Relaxed structures: In2Ga3BP6

In In2Ga3BP6, every In atom was replaced by Al or Sb. Each began in the structure of In2Ga3BP6, and the atoms and the lattice relaxed within its symmetry.

In2Ga3BP6 (Pmm2), relaxed in vdW-DF2 (VASP):
{"group": "Pmm2", "cell": {"a": 3.936, "b": 3.936, "c": 17.275}, "sites": [["B", "1c", 0.5, 0, 0.4212], ["Ga", "1b", 0, 0.5, 0.2765], ["Ga", "1b", 0, 0.5, 0.5658], ["Ga", "1c", 0.5, 0, 0.7299], ["In", "1b", 0, 0.5, 0.9078], ["In", "1c", 0.5, 0, 0.0989], ["P", "1a", 0, 0, 0.0034], ["P", "1a", 0, 0, 0.3592], ["P", "1a", 0, 0, 0.6475], ["P", "1d", 0.5, 0.5, 0.1954], ["P", "1d", 0.5, 0.5, 0.4831], ["P", "1d", 0.5, 0.5, 0.8113]]}

Al2Ga3BP6 (Pmm2), relaxed in PBEsol (our DFT code):
{"group": "Pmm2", "cell": {"a": 3.721, "b": 3.721, "c": 16.154}, "sites": [["Al", "1b", 0, 0.5, 0.9158], ["Al", "1c", 0.5, 0, 0.0915], ["B", "1c", 0.5, 0, 0.4171], ["Ga", "1b", 0, 0.5, 0.2656], ["Ga", "1b", 0, 0.5, 0.5686], ["Ga", "1c", 0.5, 0, 0.7414], ["P", "1a", 0, 0, 0.0037], ["P", "1a", 0, 0, 0.3531], ["P", "1a", 0, 0, 0.6548], ["P", "1d", 0.5, 0.5, 0.1791], ["P", "1d", 0.5, 0.5, 0.4811], ["P", "1d", 0.5, 0.5, 0.8282]]}

Al2Ga3BP6 (Pmm2), relaxed in vdW-DF2 (VASP):
{"group": "Pmm2", "cell": {"a": 3.828, "b": 3.828, "c": 16.55}, "sites": [["Al", "1b", 0, 0.5, 0.9175], ["Al", "1c", 0.5, 0, 0.0897], ["B", "1c", 0.5, 0, 0.4162], ["Ga", "1b", 0, 0.5, 0.2628], ["Ga", "1b", 0, 0.5, 0.5697], ["Ga", "1c", 0.5, 0, 0.7441], ["P", "1a", 0, 0, 0.0036], ["P", "1a", 0, 0, 0.3508], ["P", "1a", 0, 0, 0.6568], ["P", "1d", 0.5, 0.5, 0.1752], ["P", "1d", 0.5, 0.5, 0.4816], ["P", "1d", 0.5, 0.5, 0.8321]]}

Sb2Ga3BP6 (Pmm2), unstable to distortion according to a learned potential, relaxed in PBEsol (our DFT code):
{"group": "Pmm2", "cell": {"a": 3.677, "b": 3.677, "c": 18.17}, "sites": [["B", "1c", 0.5, 0, 0.4256], ["Ga", "1b", 0, 0.5, 0.2896], ["Ga", "1b", 0, 0.5, 0.5615], ["Ga", "1c", 0.5, 0, 0.7166], ["P", "1a", 0, 0, 0.0036], ["P", "1a", 0, 0, 0.3684], ["P", "1a", 0, 0, 0.6389], ["P", "1d", 0.5, 0.5, 0.2123], ["P", "1d", 0.5, 0.5, 0.4827], ["P", "1d", 0.5, 0.5, 0.7944], ["Sb", "1b", 0, 0.5, 0.8959], ["Sb", "1c", 0.5, 0, 0.1105]]}

Sb2Ga3BP6 (Pmm2), unstable to distortion according to a learned potential, relaxed in vdW-DF2 (VASP):
{"group": "Pmm2", "cell": {"a": 3.844, "b": 3.852, "c": 18.732}, "sites": [["B", "1c", 0.5, 0, 0.4258], ["Ga", "1b", 0, 0.5, 0.2902], ["Ga", "1b", 0, 0.5, 0.5612], ["Ga", "1c", 0.5, 0, 0.7154], ["P", "1a", 0, 0, 0.0066], ["P", "1a", 0, 0, 0.3683], ["P", "1a", 0, 0, 0.6379], ["P", "1d", 0.5, 0.5, 0.2138], ["P", "1d", 0.5, 0.5, 0.4834], ["P", "1d", 0.5, 0.5, 0.7926], ["Sb", "1b", 0, 0.5, 0.8935], ["Sb", "1c", 0.5, 0, 0.1113]]}
